Computed properties of BaAg2C2O6 (P-3)

This crystal was derived from CaAg2C2O6 (P-3) by replacing Ca by Pb, then replacing Pb by Ba.

Method
We optimised the atoms and lattice with plane-wave r2SCAN+rVV10 in VASP, keeping the symmetry. We then ran the hybrid HSE06 (VASP) on the result.

Computing times, on virtual CPUs of a shared Intel Xeon server
Method | k-points | One run
r2SCAN+rVV10 (VASP) | 6×6×4 | 2.8 min on 6 CPUs
r2SCAN (VASP) | 6×6×4 | 7 min on 2 CPUs
MGGAC (VASP) | 6×6×4 | 5.5 min on 2 CPUs
HSE06 (VASP) | 3×3×2 | 2.6 min on 6 CPUs
DD-r2SCANH (VASP) | 3×3×2 | 3.6 min on 6 CPUs
HSE06+BSE (VASP) | 6×6×4 | 35 min on 16 CPUs
One run is the wall time to compute the 11-atom cell from scratch, at fixed geometry with those k-points, plus any analysis of its bands, orbitals and charges, which differs between methods. One run of DD-r2SCANH (VASP) leaves out the run for its permittivity. The time of a method with +BSE in its name includes its semilocal bands and screening, but not the run whose gap it borrows.

A machine-learned potential finds that this structure, once disturbed, distorts and gains at least 25 meV per atom. The formation energy's elemental references include diamond-cubic C.

Properties
Property | Method and value
Band gap (eV) | r2SCAN+rVV10 gives 2.73, HSE06 gives 4.12
Formation energy (eV/atom) | r2SCAN+rVV10 gives −1.512
Volume per atom (Å³) | r2SCAN+rVV10 gives 14.95
Harmonic-mean electron mass (m_e) | r2SCAN+rVV10 gives 0.654

In r2SCAN+rVV10 the gap is indirect; the valence edge is mainly O p and Ag d. The hybrid DD-r2SCANH in the program VASP disagrees on the band gap, giving 5.59 eV. Excitons were added by the Bethe-Salpeter equation (HSE06+BSE, in VASP), on r2SCAN bands moved rigidly to the gap of HSE06. In tests, such excitons' binding energies lay 10 to 90% above those of published calculations. The ions are held still. In a polar crystal their screening weakens the real binding, at times severalfold if it is well under 1 eV. The equation's k-mesh and limited bands can put its refractive index 5% off, or 10% near the absorption edge. HSE06's gap is often 1 to 3 eV too narrow in a wide-gap crystal, and about 1 eV in a thin film, which puts the excitons too low by as much, and an index up to 15% too high. In HSE06+BSE, the lowest direct exciton's binding energy is 1.22 eV, the lowest bright exciton's energy is 3.51 eV and the mean refractive index at 589 nm is 1.83. The binding energy counts from the smallest direct gap, and that exciton is bright.

Structure
The crystal is trigonal (P-3). Its primitive cell in JSON:
{"lattice_angstrom": [[5.5701, 0.0, 0.0], [-2.7851, 4.8239, 0.0], [0.0, 0.0, 6.1222]], "species": ["C", "C", "O", "O", "O", "O", "O", "O", "Ba", "Ag", "Ag"], "fractional": [[0.3333, 0.6667, 0.7443], [0.6667, 0.3333, 0.2557], [0.1107, 0.4259, 0.7452], [0.8893, 0.5741, 0.2548], [0.5741, 0.6848, 0.7452], [0.4259, 0.3152, 0.2548], [0.3152, 0.8893, 0.7452], [0.6848, 0.1107, 0.2548], [0.0, 0.0, 0.0], [0.3333, 0.6667, 0.2906], [0.6667, 0.3333, 0.7094]]}